Relaxed structures: La6BiAs3Te2

One point defect at a time was put into La6BiAs3Te2: As vacancy (site 1 of 2); Te-on-As antisite (site 2 of 2). The perfect cell has 36 atoms. Its lattice was held, and the atoms relaxed.

A neutral As vacancy (site 1 of 2) in La6BiAs3Te2 (P-1), 36-atom cell, relaxed in r2SCAN:
{"group": "P-1", "cell": {"a": 10.11, "b": 10.111, "c": 12.742, "alpha": 70.95, "beta": 70.94, "gamma": 83.17}, "sites": [["As", "2i", 0, 0.8328, 0.1671], ["As", "2i", 0.3336, 0.5008, 0.1673], ["As", "2i", 0.3337, 0.1683, 0.5001], ["As", "2i", 0.3343, 0.8343, 0.8335], ["Bi", "1c", 0, 0.5, 0], ["Bi", "2i", 0, 0.8316, 0.6655], ["La", "2i", 0.0111, 0.8432, 0.9181], ["La", "2i", 0.0113, 0.5106, 0.2462], ["La", "2i", 0.0119, 0.1677, 0.5885], ["La", "2i", 0.3208, 0.8217, 0.0805], ["La", "2i", 0.3221, 0.1553, 0.7468], ["La", "2i", 0.3322, 0.4864, 0.4104], ["La", "2i", 0.3432, 0.8449, 0.5868], ["La", "2i", 0.3433, 0.1767, 0.2535], ["La", "2i", 0.3434, 0.5123, 0.9189], ["Te", "2i", 0.3335, 0.4999, 0.6651], ["Te", "2i", 0.3335, 0.8308, 0.3335], ["Te", "2i", 0.3353, 0.1661, 0.9991]]}

A neutral As vacancy (site 1 of 2) in La6BiAs3Te2 (P-1), 36-atom cell, relaxed in PBEsol:
{"group": "P-1", "cell": {"a": 9.963, "b": 9.964, "c": 12.553, "alpha": 70.89, "beta": 70.93, "gamma": 83.09}, "sites": [["As", "2i", 0.0007, 0.3331, 0.6674], ["As", "2i", 0.3316, 0.6666, 0.9998], ["As", "2i", 0.3327, 0, 0.667], ["As", "2i", 0.3342, 0.3339, 0.3335], ["Bi", "1b", 0, 0, 0.5], ["Bi", "2i", 0.3326, 0, 0.1653], ["La", "2i", 0.0107, 0.0107, 0.7473], ["La", "2i", 0.0118, 0.3439, 0.4186], ["La", "2i", 0.0126, 0.6675, 0.0893], ["La", "2i", 0.3226, 0.3219, 0.5806], ["La", "2i", 0.3239, 0.656, 0.247], ["La", "2i", 0.3305, 0.9885, 0.9114], ["La", "2i", 0.3437, 0.0107, 0.4184], ["La", "2i", 0.3438, 0.6768, 0.7529], ["La", "2i", 0.3444, 0.3436, 0.0864], ["Te", "2i", 0.0003, 0.3335, 0.1653], ["Te", "2i", 0.3313, 0.3331, 0.8338], ["Te", "2i", 0.3335, 0.6652, 0.5006]]}

A neutral Te-on-As antisite (site 2 of 2) in La6BiAs3Te2 (P-1), 36-atom cell, relaxed in r2SCAN:
36
Lattice="2.252 -4.4789 -8.7812 9.8605 2.2327 0.0058 -2.2434 -8.9554 8.7821" pbc="T T T"
Te 8.443 -4.483 -7.308
La 1.699 -6.719 -6.436
Te 4.867 -6.716 -5.835
Te 4.816 -2.248 -5.839
La 8.043 -2.122 -5.148
As 1.129 -4.476 -4.389
La 4.073 -8.951 -3.526
La 4.069 -4.484 -3.526
Te 7.327 -4.517 -2.987
La 0.698 -6.718 -2.287
La 0.69 -2.237 -2.297
As 3.678 -6.719 -1.469
As 3.676 -2.24 -1.47
La 6.621 -11.081 -0.666
La 6.652 -2.364 -0.692
La 6.636 -6.721 -0.604
Bi 9.804 -11.206 0.004
Bi 9.863 -6.726 0.002
Bi 9.854 -2.239 0.01
La 3.09 -0.002 0.548
La 3.218 -8.95 0.61
La 3.226 -4.49 0.6
As 6.184 -8.948 1.486
As 6.196 -4.495 1.466
La 9.182 -8.951 2.305
La 9.189 -4.494 2.296
Te 2.563 -6.715 2.951
La 5.805 -6.723 3.541
La 5.821 -2.363 3.606
As -1.117 -8.956 4.392
As -1.106 -4.482 4.391
La 1.816 -8.957 5.245
Te 5.06 -4.484 5.844
Te 5.047 -8.924 5.892
La -1.56 -6.72 6.484
As 1.411 -6.717 7.312

A neutral Te-on-As antisite (site 2 of 2) in La6BiAs3Te2 (P-1), 36-atom cell, relaxed in PBEsol:
36
Lattice="2.2264 -4.4121 -8.6505 9.7181 2.1985 -0.0015 -2.2166 -8.8216 8.6516" pbc="T T T"
Te 8.334 -4.416 -7.205
La 1.679 -6.618 -6.335
Te 4.747 -2.215 -5.76
La 7.917 -2.1 -5.072
As 1.115 -4.41 -4.324
La 4.033 -8.818 -3.485
La 4.027 -4.417 -3.486
Te 7.227 -4.454 -2.945
La 0.688 -6.618 -2.261
La 0.678 -2.203 -2.268
As 3.621 -2.207 -1.451
As 3.624 -6.619 -1.45
La 6.52 -10.922 -0.664
La 6.553 -2.322 -0.693
La 6.538 -6.622 -0.61
Bi 9.66 -11.039 -0.004
Bi 9.72 -6.627 -0.005
Bi 9.711 -2.206 0.003
La 3.175 -8.816 0.608
La 3.183 -4.423 0.599
La 3.056 -0.003 0.551
As 6.109 -4.43 1.438
As 6.096 -8.815 1.46
La 9.049 -8.82 2.271
La 9.057 -4.427 2.262
Te 2.521 -6.614 2.9
Te 2.577 -2.204 2.897
La 5.704 -6.622 3.494
La 5.726 -2.322 3.548
As -1.104 -8.822 4.328
As -1.091 -4.415 4.327
La 1.8 -8.823 5.157
Te 4.974 -8.788 5.807
Te 4.987 -4.417 5.757
La -1.546 -6.621 6.382
As 1.381 -6.617 7.2
